Monoclinic Al2AsSb from first principles

The starting structure is that of AlAs (F-43m), with 1/2 of the As replaced by Sb in one ordered arrangement.

The geometry is from PBE (our DFT code, 420 eV cutoff) under symmetry constraints. Single-point runs followed with the hybrid HSEsol (VASP) and r2SCAN (our DFT code). Values from the machine-learned potential PET-OMAD-S follow a separate relaxation.

Computing times, on virtual CPUs of a shared Intel Xeon (Granite Rapids) server
Method | k-points | One run
PBE (our DFT code) | 6×4×6 | 2.3 min on 2 CPUs
r2SCAN (our DFT code) | 6×4×6 | 5.7 min on 1 CPU
HSEsol (VASP) | 3×2×3 | not given
PET-OMAD-S | n/a | under 1 s on 1 CPU
One run is the wall time to compute the 12-atom cell from scratch, at fixed geometry with those k-points, plus any analysis of its bands, orbitals and charges, which differs between methods.

The crystal is monoclinic (Cm). Its primitive cell in extended XYZ format, in Å:
12
Lattice="0 4.2284 0 -2.4417 0 6.9033 8.5225 -2.1142 6.895" pbc="T T T"
Al 8.402 2.114 6.925
Al 1.249 2.114 7.065
Al 4.957 0 6.816
Al -1.088 2.114 3.397
Al 2.397 0 3.312
Al 3.553 2.114 10.434
As 6.075 2.114 6.034
As 0.01 0 2.533
As 1.187 2.114 9.549
Sb -1.22 2.114 6.069
Sb 2.438 0 5.995
Sb 4.873 0 9.488

Property | Method and value
Band gap (eV) | PBE gives 0.88, HSEsol gives 1.57, r2SCAN gives 1.32
Formation energy (eV/atom) | PBE gives −0.305, PET-OMAD-S gives −0.253
Volume per atom (Å³) | PBE gives 26.66, PET-OMAD-S gives 25.86
Bulk modulus (GPa) | PET-OMAD-S gives 57
Harmonic-mean electron mass (m_e) | PBE gives 0.110, r2SCAN gives 0.152
Harmonic-mean hole mass (m_e) | PBE gives 0.19, r2SCAN gives 0.22

In PBE the gap is direct; the valence edge is mainly Sb p and As p; the conduction edge is mainly Al s and As s.

At 0 K, PET-OMAD-S finds no imaginary vibration in a supercell of 24 atoms.